ZrTa2NbN4 (P3m1)

ZrTa2NbN4 was derived from TiTa2NbN4 (P3m1; itself made from NbN by substitution) by replacing Ti by Zr.

Method
Structure relaxed by r2SCAN in our DFT code. Relaxed separately: PBE (our DFT code).

Computing times, on virtual CPUs of a shared Intel Xeon (Granite Rapids) server
Method | k-points | One run
r2SCAN (our DFT code) | 13×13×3 | 2.1 min on 1 CPU
r2SCAN (VASP) | 13×13×3 | not given
PBE (our DFT code) | 13×13×3 | 78 s on 1 CPU
r2SCAN+SOC (our DFT code) | 13×13×3 | 1.9 min on 6 CPUs
One run is the wall time to compute the 8-atom cell from scratch, at fixed geometry with those k-points, plus any analysis of its bands, orbitals and charges, which differs between methods.

A machine-learned potential finds that this structure, once disturbed, distorts and gains at least 49 meV per atom. The density of states is a broadened average over interpolated bands, and can be 20% or more from the value at the Fermi level itself.

Structure
Trigonal, P3m1 (No. 156), with a = 3.213 Å, c = 12.084 Å
N 1b (1/3, 2/3, 0.1843), 1c (2/3, 1/3, 0.4310), 1b (1/3, 2/3, 0.6779), 1c (2/3, 1/3, 0.9230)
Zr 1b (1/3, 2/3, 0.0116)
Nb 1c (2/3, 1/3, 0.2658)
Ta 1b (1/3, 2/3, 0.5150), 1c (2/3, 1/3, 0.7614)

Properties
Formation energy (eV/atom): r2SCAN gives −0.990, PBE gives −0.838
Volume per atom (Å³): r2SCAN gives 13.50, PBE gives 13.65
Density of states at E_F (states/eV per atom): r2SCAN gives 0.40, PBE gives 0.43

It has no band gap in r2SCAN. The machine-learned potential MACE-MPA-0 has no result, as it relaxes the crystal to another structure.